Relaxed structures: W4SeTe7

In W4SeTe7, one W atom in 12 (site 2 of 4) was replaced by Nb or Sb. All runs used one cell of 36 atoms, in which the atoms and the lattice relaxed.

W4SeTe7 (P3m1), relaxed in rVV10:
{"group": "P3m1", "cell": {"a": 3.565, "c": 28.256}, "sites": [["Se", "1b", "1/3", "2/3", 0.8115], ["Te", "1b", "1/3", "2/3", 0.311], ["Te", "1b", "1/3", "2/3", 0.4415], ["Te", "1b", "1/3", "2/3", 0.9341], ["Te", "1c", "2/3", "1/3", 0.0575], ["Te", "1c", "2/3", "1/3", 0.188], ["Te", "1c", "2/3", "1/3", 0.5645], ["Te", "1c", "2/3", "1/3", 0.6949], ["W", "1b", "1/3", "2/3", 0.1227], ["W", "1b", "1/3", "2/3", 0.6297], ["W", "1c", "2/3", "1/3", 0.3762], ["W", "1c", "2/3", "1/3", 0.8685]]}

Nb substituting for W (site 2 of 4) in W4SeTe7 (P3m1), 1 in 12, relaxed in rVV10:
{"group": "P31m", "cell": {"a": 6.196, "c": 28.152}, "sites": [["Nb", "1a", 0, 0, 0.3763], ["Se", "3c", 0, 0.6667, 0.8111], ["Te", "1a", 0, 0, 0.0573], ["Te", "1a", 0, 0, 0.1881], ["Te", "1a", 0, 0, 0.5646], ["Te", "1a", 0, 0, 0.6954], ["Te", "2b", "1/3", "2/3", 0.0574], ["Te", "2b", "1/3", "2/3", 0.1879], ["Te", "2b", "1/3", "2/3", 0.5648], ["Te", "2b", "1/3", "2/3", 0.6953], ["Te", "3c", 0, 0.6616, 0.3102], ["Te", "3c", 0, 0.6616, 0.4425], ["Te", "3c", 0, 0.6667, 0.9338], ["W", "1a", 0, 0, 0.868], ["W", "2b", "1/3", "2/3", 0.3764], ["W", "2b", "1/3", "2/3", 0.868], ["W", "3c", 0, 0.6671, 0.1226], ["W", "3c", 0, 0.6671, 0.6301]]}

Sb substituting for W (site 2 of 4) in W4SeTe7 (P3m1), 1 in 12, relaxed in rVV10:
{"group": "P31m", "cell": {"a": 6.274, "c": 28.117}, "sites": [["Sb", "1a", 0, 0, 0.3763], ["Se", "3c", 0, 0.6666, 0.8121], ["Te", "1a", 0, 0, 0.0568], ["Te", "1a", 0, 0, 0.1869], ["Te", "1a", 0, 0, 0.5654], ["Te", "1a", 0, 0, 0.6955], ["Te", "2b", "1/3", "2/3", 0.057], ["Te", "2b", "1/3", "2/3", 0.1862], ["Te", "2b", "1/3", "2/3", 0.566], ["Te", "2b", "1/3", "2/3", 0.6953], ["Te", "3c", 0, 0.6338, 0.4443], ["Te", "3c", 0, 0.634, 0.308], ["Te", "3c", 0, 0.6666, 0.9339], ["W", "1a", 0, 0, 0.8687], ["W", "2b", "1/3", "2/3", 0.3761], ["W", "2b", "1/3", "2/3", 0.8687], ["W", "3c", 0, 0.6676, 0.6305], ["W", "3c", 0, 0.6676, 0.1217]]}
